Relaxed structures: BaSrPdAg

In BaSrPdAg, every Pd atom was replaced by Cu, Zn or Au. Each began in the structure of BaSrPdAg, and the atoms and the lattice relaxed within its symmetry.

BaSrPdAg (F-43m), relaxed in LDA (Quantum ESPRESSO):
{"group": "F-43m", "cell": {"a": 7.521}, "sites": [["Ag", "4d", 0.25, 0.25, 0.75], ["Ba", "4a", 0, 0, 0], ["Pd", "4c", 0.25, 0.25, 0.25], ["Sr", "4b", 0, 0, 0.5]]}

BaSrPdAg (F-43m), relaxed in MS2 (VASP):
{"group": "F-43m", "cell": {"a": 7.758}, "sites": [["Ag", "4d", 0.25, 0.25, 0.75], ["Ba", "4a", 0, 0, 0], ["Pd", "4c", 0.25, 0.25, 0.25], ["Sr", "4b", 0, 0, 0.5]]}

BaSrPdAg (F-43m), relaxed in MS-PBEl (VASP):
{"group": "F-43m", "cell": {"a": 7.856}, "sites": [["Ag", "4d", 0.25, 0.25, 0.75], ["Ba", "4a", 0, 0, 0], ["Pd", "4c", 0.25, 0.25, 0.25], ["Sr", "4b", 0, 0, 0.5]]}

BaSrPdAg (F-43m), relaxed in HSE06 (our DFT code):
{"group": "F-43m", "cell": {"a": 7.863}, "sites": [["Ag", "4d", 0.25, 0.25, 0.75], ["Ba", "4a", 0, 0, 0], ["Pd", "4c", 0.25, 0.25, 0.25], ["Sr", "4b", 0, 0, 0.5]]}

BaSrPdAg (F-43m), relaxed in HISS (our DFT code):
{"group": "F-43m", "cell": {"a": 7.886}, "sites": [["Ag", "4d", 0.25, 0.25, 0.75], ["Ba", "4a", 0, 0, 0], ["Pd", "4c", 0.25, 0.25, 0.25], ["Sr", "4b", 0, 0, 0.5]]}

BaSrPdAg (F-43m), relaxed in WC (SIESTA):
{"group": "F-43m", "cell": {"a": 7.601}, "sites": [["Ag", "4d", 0.25, 0.25, 0.75], ["Ba", "4a", 0, 0, 0], ["Pd", "4c", 0.25, 0.25, 0.25], ["Sr", "4b", 0, 0, 0.5]]}

BaSrCuAg (F-43m), relaxed in PBEsol (our DFT code):
{"group": "F-43m", "cell": {"a": 7.707}, "sites": [["Ag", "4d", 0.25, 0.25, 0.75], ["Ba", "4a", 0, 0, 0], ["Cu", "4c", 0.25, 0.25, 0.25], ["Sr", "4b", 0, 0, 0.5]]}

BaSrCuAg (F-43m), relaxed in LDA (Quantum ESPRESSO):
{"group": "F-43m", "cell": {"a": 7.567}, "sites": [["Ag", "4d", 0.25, 0.25, 0.75], ["Ba", "4a", 0, 0, 0], ["Cu", "4c", 0.25, 0.25, 0.25], ["Sr", "4b", 0, 0, 0.5]]}

BaSrCuAg (F-43m), relaxed in MS2 (VASP):
{"group": "F-43m", "cell": {"a": 7.815}, "sites": [["Ag", "4d", 0.25, 0.25, 0.75], ["Ba", "4a", 0, 0, 0], ["Cu", "4c", 0.25, 0.25, 0.25], ["Sr", "4b", 0, 0, 0.5]]}

BaSrCuAg (F-43m), relaxed in MS-PBEl (VASP):
{"group": "F-43m", "cell": {"a": 7.927}, "sites": [["Ag", "4d", 0.25, 0.25, 0.75], ["Ba", "4a", 0, 0, 0], ["Cu", "4c", 0.25, 0.25, 0.25], ["Sr", "4b", 0, 0, 0.5]]}

BaSrCuAg (F-43m), relaxed in HSE06 (our DFT code):
{"group": "F-43m", "cell": {"a": 7.97}, "sites": [["Ag", "4d", 0.25, 0.25, 0.75], ["Ba", "4a", 0, 0, 0], ["Cu", "4c", 0.25, 0.25, 0.25], ["Sr", "4b", 0, 0, 0.5]]}

BaSrCuAg (F-43m), relaxed in HISS (our DFT code):
{"group": "F-43m", "cell": {"a": 8.002}, "sites": [["Ag", "4d", 0.25, 0.25, 0.75], ["Ba", "4a", 0, 0, 0], ["Cu", "4c", 0.25, 0.25, 0.25], ["Sr", "4b", 0, 0, 0.5]]}

BaSrCuAg (F-43m), relaxed in WC (SIESTA):
{"group": "F-43m", "cell": {"a": 7.611}, "sites": [["Ag", "4d", 0.25, 0.25, 0.75], ["Ba", "4a", 0, 0, 0], ["Cu", "4c", 0.25, 0.25, 0.25], ["Sr", "4b", 0, 0, 0.5]]}

BaSrZnAg (F-43m), relaxed in PBEsol (our DFT code):
{"group": "F-43m", "cell": {"a": 7.838}, "sites": [["Ag", "4d", 0.25, 0.25, 0.75], ["Ba", "4a", 0, 0, 0], ["Sr", "4b", 0, 0, 0.5], ["Zn", "4c", 0.25, 0.25, 0.25]]}

BaSrZnAg (F-43m), relaxed in LDA (Quantum ESPRESSO):
{"group": "F-43m", "cell": {"a": 7.697}, "sites": [["Ag", "4d", 0.25, 0.25, 0.75], ["Ba", "4a", 0, 0, 0], ["Sr", "4b", 0, 0, 0.5], ["Zn", "4c", 0.25, 0.25, 0.25]]}

BaSrZnAg (F-43m), relaxed in MS2 (VASP):
{"group": "F-43m", "cell": {"a": 7.95}, "sites": [["Ag", "4d", 0.25, 0.25, 0.75], ["Ba", "4a", 0, 0, 0], ["Sr", "4b", 0, 0, 0.5], ["Zn", "4c", 0.25, 0.25, 0.25]]}

BaSrZnAg (F-43m), relaxed in MS-PBEl (VASP):
{"group": "F-43m", "cell": {"a": 8.066}, "sites": [["Ag", "4d", 0.25, 0.25, 0.75], ["Ba", "4a", 0, 0, 0], ["Sr", "4b", 0, 0, 0.5], ["Zn", "4c", 0.25, 0.25, 0.25]]}

BaSrZnAg (F-43m), relaxed in HSE06 (our DFT code):
{"group": "F-43m", "cell": {"a": 8.1}, "sites": [["Ag", "4d", 0.25, 0.25, 0.75], ["Ba", "4a", 0, 0, 0], ["Sr", "4b", 0, 0, 0.5], ["Zn", "4c", 0.25, 0.25, 0.25]]}

BaSrZnAg (F-43m), relaxed in HISS (our DFT code):
{"group": "F-43m", "cell": {"a": 8.115}, "sites": [["Ag", "4d", 0.25, 0.25, 0.75], ["Ba", "4a", 0, 0, 0], ["Sr", "4b", 0, 0, 0.5], ["Zn", "4c", 0.25, 0.25, 0.25]]}

BaSrZnAg (F-43m), relaxed in WC (SIESTA):
{"group": "F-43m", "cell": {"a": 7.682}, "sites": [["Ag", "4d", 0.25, 0.25, 0.75], ["Ba", "4a", 0, 0, 0], ["Sr", "4b", 0, 0, 0.5], ["Zn", "4c", 0.25, 0.25, 0.25]]}

BaSrAuAg (F-43m), relaxed in PBEsol (our DFT code):
{"group": "F-43m", "cell": {"a": 7.758}, "sites": [["Ag", "4d", 0.25, 0.25, 0.75], ["Au", "4c", 0.25, 0.25, 0.25], ["Ba", "4a", 0, 0, 0], ["Sr", "4b", 0, 0, 0.5]]}

BaSrAuAg (F-43m), relaxed in LDA (Quantum ESPRESSO):
{"group": "F-43m", "cell": {"a": 7.631}, "sites": [["Ag", "4d", 0.25, 0.25, 0.75], ["Au", "4c", 0.25, 0.25, 0.25], ["Ba", "4a", 0, 0, 0], ["Sr", "4b", 0, 0, 0.5]]}

BaSrAuAg (F-43m), relaxed in MS2 (VASP):
{"group": "F-43m", "cell": {"a": 7.851}, "sites": [["Ag", "4d", 0.25, 0.25, 0.75], ["Au", "4c", 0.25, 0.25, 0.25], ["Ba", "4a", 0, 0, 0], ["Sr", "4b", 0, 0, 0.5]]}

BaSrAuAg (F-43m), relaxed in MS-PBEl (VASP):
{"group": "F-43m", "cell": {"a": 7.954}, "sites": [["Ag", "4d", 0.25, 0.25, 0.75], ["Au", "4c", 0.25, 0.25, 0.25], ["Ba", "4a", 0, 0, 0], ["Sr", "4b", 0, 0, 0.5]]}

BaSrAuAg (F-43m), relaxed in HSE06 (our DFT code):
{"group": "F-43m", "cell": {"a": 7.965}, "sites": [["Ag", "4d", 0.25, 0.25, 0.75], ["Au", "4c", 0.25, 0.25, 0.25], ["Ba", "4a", 0, 0, 0], ["Sr", "4b", 0, 0, 0.5]]}

BaSrAuAg (F-43m), relaxed in HISS (our DFT code):
{"group": "F-43m", "cell": {"a": 7.983}, "sites": [["Ag", "4d", 0.25, 0.25, 0.75], ["Au", "4c", 0.25, 0.25, 0.25], ["Ba", "4a", 0, 0, 0], ["Sr", "4b", 0, 0, 0.5]]}

BaSrAuAg (F-43m), relaxed in WC (SIESTA):
{"group": "F-43m", "cell": {"a": 7.657}, "sites": [["Ag", "4d", 0.25, 0.25, 0.75], ["Au", "4c", 0.25, 0.25, 0.25], ["Ba", "4a", 0, 0, 0], ["Sr", "4b", 0, 0, 0.5]]}

BaSrCuAg (F-43m), held on the lattice of BaSrPdAg, relaxed in r2SCAN (our DFT code):
{"group": "F-43m", "cell": {"a": 7.783}, "sites": [["Ag", "4d", 0.25, 0.25, 0.75], ["Ba", "4a", 0, 0, 0], ["Cu", "4c", 0.25, 0.25, 0.25], ["Sr", "4b", 0, 0, 0.5]]}

BaSrCuAg (F-43m), held on the lattice of BaSrPdAg, relaxed in PBEsol (our DFT code):
{"group": "F-43m", "cell": {"a": 7.645}, "sites": [["Ag", "4d", 0.25, 0.25, 0.75], ["Ba", "4a", 0, 0, 0], ["Cu", "4c", 0.25, 0.25, 0.25], ["Sr", "4b", 0, 0, 0.5]]}

BaSrCuAg (F-43m), held on the lattice of BaSrPdAg, relaxed in LDA (Quantum ESPRESSO):
{"group": "F-43m", "cell": {"a": 7.521}, "sites": [["Ag", "4d", 0.25, 0.25, 0.75], ["Ba", "4a", 0, 0, 0], ["Cu", "4c", 0.25, 0.25, 0.25], ["Sr", "4b", 0, 0, 0.5]]}

BaSrCuAg (F-43m), held on the lattice of BaSrPdAg, relaxed in MS2 (VASP):
{"group": "F-43m", "cell": {"a": 7.757}, "sites": [["Ag", "4d", 0.25, 0.25, 0.75], ["Ba", "4a", 0, 0, 0], ["Cu", "4c", 0.25, 0.25, 0.25], ["Sr", "4b", 0, 0, 0.5]]}

BaSrCuAg (F-43m), held on the lattice of BaSrPdAg, relaxed in MS-PBEl (VASP):
{"group": "F-43m", "cell": {"a": 7.856}, "sites": [["Ag", "4d", 0.25, 0.25, 0.75], ["Ba", "4a", 0, 0, 0], ["Cu", "4c", 0.25, 0.25, 0.25], ["Sr", "4b", 0, 0, 0.5]]}

BaSrCuAg (F-43m), held on the lattice of BaSrPdAg, relaxed in HSE06 (our DFT code):
{"group": "F-43m", "cell": {"a": 7.863}, "sites": [["Ag", "4d", 0.25, 0.25, 0.75], ["Ba", "4a", 0, 0, 0], ["Cu", "4c", 0.25, 0.25, 0.25], ["Sr", "4b", 0, 0, 0.5]]}

BaSrCuAg (F-43m), held on the lattice of BaSrPdAg, relaxed in HISS (our DFT code):
{"group": "F-43m", "cell": {"a": 7.885}, "sites": [["Ag", "4d", 0.25, 0.25, 0.75], ["Ba", "4a", 0, 0, 0], ["Cu", "4c", 0.25, 0.25, 0.25], ["Sr", "4b", 0, 0, 0.5]]}

BaSrCuAg (F-43m), held on the lattice of BaSrPdAg, relaxed in WC (SIESTA):
{"group": "F-43m", "cell": {"a": 7.602}, "sites": [["Ag", "4d", 0.25, 0.25, 0.75], ["Ba", "4a", 0, 0, 0], ["Cu", "4c", 0.25, 0.25, 0.25], ["Sr", "4b", 0, 0, 0.5]]}
